BaMn2Sb2O8 (R-3)

The starting structure is that of BaNi2As2O8 (R-3), with Ni replaced by Mn, and As replaced by Sb.

VASP relaxed the atoms and the lattice in PBE+U, with PBE PAW potentials (O, Mn_pv, Sb, Ba_sv_GW), a 520 eV cutoff, Gaussian smearing of 0.05 eV, U = 3.9 eV on Mn d and 5×5×5 k-points along the computed cell's own vectors. r2SCAN was run once at that geometry, with no U, from the same starting spins. The spins are collinear and spin–orbit coupling is left out, so no moment has an orbital part. An atom's moment is the part within a sphere round it, so the atoms' moments needn't add up to the cell's. In a test, such moments on V to Ni lay typically 0.2 to 0.4 μB from measured ordered moments. In a test, a search of spin orders like the one below ended with antiparallel spins for three in four known antiferromagnets, and with parallel ones for seven in eight ferromagnets.

Computing times, on virtual CPUs of a shared server
Method | k-points | Work | Runs | Total CPU time
PBE+U (VASP) | 5×5×5 | 1 cell of 13 atoms, relaxed | 7 | 5 h
r2SCAN (VASP) | 5×5×5 | 1 cell of 13 atoms, fixed geometry | 1 | 30 min
A total includes any relaxation, mostly from another method's geometry, and further runs for band edges, spin states, other properties or references, whose cells and meshes can differ.

The PBE+U formation energy is against the pure elements, each relaxed by the same method but with no U on Mn. It includes the fitted corrections of Wang et al. (2021) that the Materials Project uses: −0.687 eV for each O and −1.668 eV for each Mn. In a test on known compounds, such values lay typically 0.05 eV per atom from measured enthalpies, and over 0.18 in one case of ten. It doesn't show whether the crystal is stable against other compounds.

Net spin moment of the 13-atom cell: PBE+U gives 0.00 μB, r2SCAN gives 0.00 μB
Formation energy: PBE+U gives −2.082 eV/atom
Volume: PBE+U gives 15.57 Å³ per atom

In PBE+U the state given has antiparallel spins that cancel, and a gap at the computed k-points. Its spins started with sizes of 5 μB on Mn. The crystal was first relaxed from a start with parallel spins, and two other patterns of signs were then tried at that geometry. The lower lay 31 meV per atom of Mn below the first state, so it was relaxed in its turn and is the one given. The first had parallel spins, with a net moment of 10.00 μB for this cell. An order that wasn't tried may lie lower. The relaxation kept the symmetry of the atoms and their starting spins. Any distortions of under 0.02 Å were then averaged out.

The crystal is trigonal (R-3). Its 13-atom cell in extended XYZ format, in Å:
13
Lattice="-5.3982 0 0 2.6991 -4.6749 0 2.6991 1.5583 8.0228" pbc="T T T"
O 0 0 3.759
O 0 -3.117 4.264
O -0.986 -1.578 6.759
O 1.86 -0.065 6.759
O 1.825 -3.032 6.759
O 0.986 -1.538 1.264
O -1.86 -3.052 1.264
O -1.825 -0.085 1.264
Mn 0 -3.117 0.123
Mn 0 0 7.9
Sb 0 -3.117 6.144
Sb 0 0 1.879
Ba 2.699 -1.558 4.011

Spin moments in μB, in the same order of atoms:
PBE+U: 0.00 0.00 0.00 0.00 0.00 0.00 0.00 0.00 4.59 −4.59 0.00 0.00 0.00
r2SCAN: 0.00 0.00 0.00 0.00 0.00 0.00 0.00 0.00 4.49 −4.49 0.00 0.00 0.00